Crystal record: Ga5AlP3N3 (Cm)

This crystal was derived from Ga5AlN6 (Cm; itself made from GaN by substitution) by replacing 50% of the N by P in an ordered pattern.

The geometry is from PBEsol (VASP, 520 eV cutoff) under symmetry constraints. Single-point runs followed with the hybrid HSE06@PBE (GPAW). Values from the machine-learned potential SevenNet-l3i5 follow a separate relaxation.

Computing times, on virtual CPUs of a shared server
Method | k-points | One run
PBEsol (VASP) | 9×9×4 | not given
revTPSS (VASP) | 9×9×4 | not given
HSE06@PBE (GPAW) | 5×5×2 | 6.9 min on 4 CPUs
SevenNet-l3i5 | n/a | under 1 s on 1 CPU
One run is the wall time to compute the 12-atom cell from scratch, at fixed geometry with those k-points, plus any analysis of its bands, orbitals and charges, which differs between methods.

The formation energy's elemental references include orthorhombic P.

Property | Method and value
Band gap (eV) | PBEsol gives 0.12, HSE06@PBE gives 0.95
Formation energy (eV/atom) | PBEsol gives −0.432, SevenNet-l3i5 gives −0.321
Volume per atom (Å³) | PBEsol gives 15.09, SevenNet-l3i5 gives 15.50
Bulk modulus (GPa) | SevenNet-l3i5 gives 84

The PBEsol gap is so narrow that the bands may be crossed or inverted.

At 0 K, SevenNet-l3i5 finds no imaginary vibration in a supercell of 24 atoms. Its PBEsol energy of mixing from Ga5AlN6 and Ga5AlP6 in the Cm structure is +167 meV/atom.

The crystal is monoclinic (Cm). Its primitive cell in POSCAR format:
Ga5AlP3N3
1.0
0 -3.4926 0
-6.5533 -1.7463 0.013
2.2341 0 -7.9174
N P Al Ga
3 3 1 5
Direct
0.1552 0.6896 0.8275
0.7476 0.5048 0.0971
0.1076 0.7847 0.4235
0.487 0.026 0.1652
0.8123 0.3754 0.4815
0.4363 0.1275 0.7642
0.6283 0.7433 0.3012
0.2618 0.4764 0.9561
0.5761 0.8477 0.8861
0.8709 0.2582 0.1907
0.9628 0.0745 0.5774
0.204 0.592 0.5795

Al has 3 N at 1.96 to 2.00 and 1 P at 2.41 Å.